Trigonal LiVTe2 from first principles

This crystal was built from AgSbTe2 (R-3m) by replacing Ag by Li, then replacing Sb by V.

How was it computed?
Structure relaxed by PBEsol in the program VASP. Also run on that structure: r2SCAN (GPAW). Relaxed separately: the machine-learned potential PET-OMat-S.

Computing times, on virtual CPUs of a shared server
Method | k-points | One run
PBEsol (VASP) | 10×10×10 | not given
r2SCAN (GPAW) | 10×10×10 | 13 min on 6 CPUs
PET-OMat-S | n/a | under 1 s on 1 CPU
One run is the wall time to compute the 4-atom cell from scratch, at fixed geometry with those k-points, plus any analysis of its bands, orbitals and charges, which differs between methods.

A machine-learned potential finds that this structure, once disturbed, distorts and gains at least 23 meV per atom. The density of states is a broadened average over interpolated bands, and can be 20% or more from the value at the Fermi level itself. The Fermi velocity is from interpolated bands, which at times puts it 10 to 20% too low. Bulk LiVTe2 was computed with parallel spins. At its relaxed geometry under PBEsol, the lower of two antiparallel starts ends within 15 meV per magnetic atom, so the true order is left open.

What does the calculation predict?
Property | PBEsol | PET-OMat-S | r2SCAN
Formation energy (eV/atom) | −0.503 | −0.527 | n/a
Spin moment per atom (μB) | 0.51 | n/a | 0.51
Volume per atom (Å³) | 22.56 | 23.61 | n/a
Bulk modulus (GPa) | n/a | 33 | n/a
Density of states at E_F (states/eV per atom) | 0.97 | n/a | 0.82
Mean Fermi velocity (10⁵ m/s) | 1.1 | n/a | 1.5

It has no band gap in PBEsol, and the states at the Fermi level are mainly V d.

What is known of its stability?
At 0 K, PET-OMat-S finds it unstable, with imaginary vibration in a supercell of 16 atoms (down to 117i cm⁻¹).

Where are the atoms?
The crystal is trigonal (R-3m). Its primitive cell in extended XYZ format, in Å:
4
Lattice="-1.9553 3.3867 0 1.9553 3.3867 0 -1.9553 -1.1289 -6.8135" pbc="T T T"
Li -1.955 1.129 -3.407
V 0 0 0
Te 0 2.258 -1.559
Te -1.955 3.387 -5.255